Relaxed structures: RhNiAs

One point defect at a time was put into RhNiAs: Ni vacancy; As-on-Ni antisite; H interstitial. The perfect cell has 24 atoms. Its lattice was held, and the atoms relaxed.

A neutral Ni vacancy in RhNiAs (P4/nmm), 24-atom cell, relaxed in PBEsol (VASP):
{"group": "I-4m2", "cell": {"a": 7.118, "c": 12.225}, "sites": [["As", "8i", 0, 0.2418, 0.1255], ["As", "8i", 0, 0.2515, 0.6246], ["Ni", "2b", 0, 0, 0.5], ["Ni", "4f", 0, 0.5, 0.0019], ["Ni", "8g", 0.2439, 0.2439, 0], ["Rh", "8i", 0, 0.2477, 0.8191], ["Rh", "8i", 0, 0.2521, 0.32]]}

A neutral As-on-Ni antisite in RhNiAs (P4/nmm), 24-atom cell, relaxed in PBEsol (VASP):
{"group": "I-4m2", "cell": {"a": 7.118, "c": 12.225}, "sites": [["As", "2a", 0, 0, 0], ["As", "8i", 0, 0.2536, 0.6273], ["As", "8i", 0, 0.2812, 0.1335], ["Ni", "2b", 0, 0, 0.5], ["Ni", "4f", 0, 0.5, 0.5053], ["Ni", "8g", 0.2477, 0.2477, 0], ["Rh", "8i", 0, 0.2327, 0.32], ["Rh", "8i", 0, 0.2437, 0.8223]]}

A neutral H interstitial in RhNiAs (P4/nmm), 24-atom cell, relaxed in PBEsol (VASP):
{"group": "I-4m2", "cell": {"a": 7.118, "c": 12.225}, "sites": [["As", "8i", 0, 0.2439, 0.1235], ["As", "8i", 0, 0.2512, 0.626], ["H", "2c", 0, 0.5, 0.25], ["Ni", "2a", 0, 0, 0], ["Ni", "2b", 0, 0, 0.5], ["Ni", "4f", 0, 0.5, 0.0023], ["Ni", "8g", 0.2489, 0.2489, 0.5], ["Rh", "8i", 0, 0.2514, 0.8193], ["Rh", "8i", 0, 0.2518, 0.3166]]}
